Relaxed structures: AgCdIn

Films of AgCdIn with (110) faces were cut to different thicknesses. Each has the bulk's composition, and bare surfaces. Indices refer to the conventional cell of the ordered crystal (Fmmm). On the tetragonal axes of the simpler crystal in which Cd and In aren't told apart, (110) is of the type {112}. The in-plane lattice was held at the bulk's, and all atoms relaxed.

The (110) surface of AgCdIn (Fmmm), 4.7 Å film, relaxed in LDA (VASP):
12
Lattice="5.4349 0 0 0 9.6255 0 0 0 16.8003" pbc="T T F"
In 4.675 2.4 6.588
In 4.675 7.225 6.588
Ag 1.973 2.383 7.429
Ag 1.973 7.242 7.429
Cd 3.475 0 8.287
Cd 0.737 4.813 8.265
Cd 0.758 0 8.536
Cd 3.455 4.813 8.513
Ag 4.957 2.43 9.372
Ag 4.957 7.196 9.372
In 2.255 2.413 10.213
In 2.255 7.213 10.213

The (110) surface of AgCdIn (Fmmm), 7.0 Å film, relaxed in LDA (VASP):
18
Lattice="5.4349 0 0 0 9.6255 0 0 0 19.1267" pbc="T T F"
Cd 2.731 0 6.724
Ag 1.447 2.434 7.224
In 4.108 3.313 7.243
In 4.108 6.312 7.243
Ag 1.447 7.191 7.224
Cd 5.4 0 7.808
Cd 1.501 4.813 8.875
In 2.808 1.483 9.563
Ag 0.091 2.362 9.563
Ag 0.091 7.264 9.563
In 2.808 8.142 9.563
Cd 4.116 4.813 10.251
Cd 0.216 0 11.319
Ag 4.17 2.434 11.903
In 1.508 3.313 11.884
In 1.508 6.312 11.884
Ag 4.17 7.191 11.903
Cd 2.886 0 12.403

The (110) surface of AgCdIn (Fmmm), 9.3 Å film, relaxed in LDA (VASP):
24
Lattice="5.4349 0 0 0 9.6255 0 0 0 21.4531" pbc="T T F"
Cd 3.001 0 6.818
In 4.24 3.281 7.113
In 4.24 6.344 7.113
Ag 1.624 2.391 7.282
Ag 1.624 7.235 7.282
Cd 0.187 0 7.845
Cd 1.446 4.813 8.688
Ag 0.046 2.334 9.506
Ag 0.046 7.291 9.506
In 2.794 1.446 9.746
In 2.794 8.179 9.746
Cd 4.063 4.813 10.149
Cd 0.24 0 11.304
In 1.51 3.366 11.707
In 1.51 6.259 11.707
Ag 4.258 2.478 11.947
Ag 4.258 7.147 11.947
Cd 2.858 0 12.765
Cd 4.117 4.813 13.608
Ag 2.68 2.422 14.171
Ag 2.68 7.204 14.171
In 0.063 1.531 14.34
In 0.063 8.094 14.34
Cd 1.302 4.813 14.635
